Magnetic moments of Tb8FeAl3 (P63mc)

The starting structure is that of Tb8CoGa3 (P63mc), with Co replaced by Fe, and Ga replaced by Al.

Method
VASP relaxed the atoms and the lattice in PBE, with PBE PAW potentials (Al, Fe_pv, Tb_3), a 520 eV cutoff, Gaussian smearing of 0.1 eV and 3×3×4 k-points along the computed cell's own vectors. The spins are collinear and spin–orbit coupling is left out, so no moment has an orbital part. An atom's moment is the part within a sphere round it, so the atoms' moments needn't add up to the cell's.

Computing times, on virtual CPUs of a shared Intel Xeon server
Method | k-points | Work | Runs | Total CPU time
PBE (VASP) | 3×3×4 | 1 cell of 24 atoms, relaxed | 3 | 3.5 h
A total includes any relaxation, mostly from another method's geometry, and further runs for band edges, spin states, other properties or references, whose cells and meshes can differ.

The 4f electrons of Tb are frozen in the core, as in Tb³⁺, so no computed moment includes theirs. By Hund's rules the free ion has 9 μB, from spin and orbit together, and a crystal's field can lower that. The PBE formation energy is against the pure elements, each relaxed by the same method, and has no fitted corrections. In a test on known compounds, such values lay typically 0.05 eV per atom from measured enthalpies, and over 0.18 in one case of ten. It doesn't show whether the crystal is stable against other compounds.

Structure
The crystal is hexagonal, P63mc (No. 186), with a = 10.255 Å, c = 6.832 Å. These and the sites are of the conventional cell, and the computed one has 24 atoms.

Element | Site | Position | Spin moment in PBE, without the 4f electrons of Tb (μB)
Al | 6c | 0.3257, 0.1629, 0.0307 | 0.00
Fe | 2b | 1/3, 2/3, 0.0634 | 0.00
Tb | 6c | 0.3491, 0.1746, 0.4963 | 0.00
Tb | 2b | 2/3, 1/3, 0.1733 | 0.00
Tb | 6c | 0.0690, 0.5345, 0.2900 | 0.00
Tb | 2a | 0, 0, 0.2753 | 0.00

Results
Property | Method and value
Net spin moment of the 24-atom cell, without the 4f electrons of Tb | PBE gives 0.00 μB
Formation energy | PBE gives −0.225 eV/atom
Volume | PBE gives 25.92 Å³ per atom

In PBE the state given has no atom with a moment of 0.1 μB or more, and no gap or one of under 0.1 eV. Its spins started with sizes of 3 μB on Fe. The crystal was first relaxed from a start with parallel spins, and one other pattern of signs was then tried at that geometry. That ended with much the same moments as the first. An order that wasn't tried may lie lower. The relaxation kept the symmetry of the atoms and their starting spins. Any distortions of under 0.02 Å were then averaged out.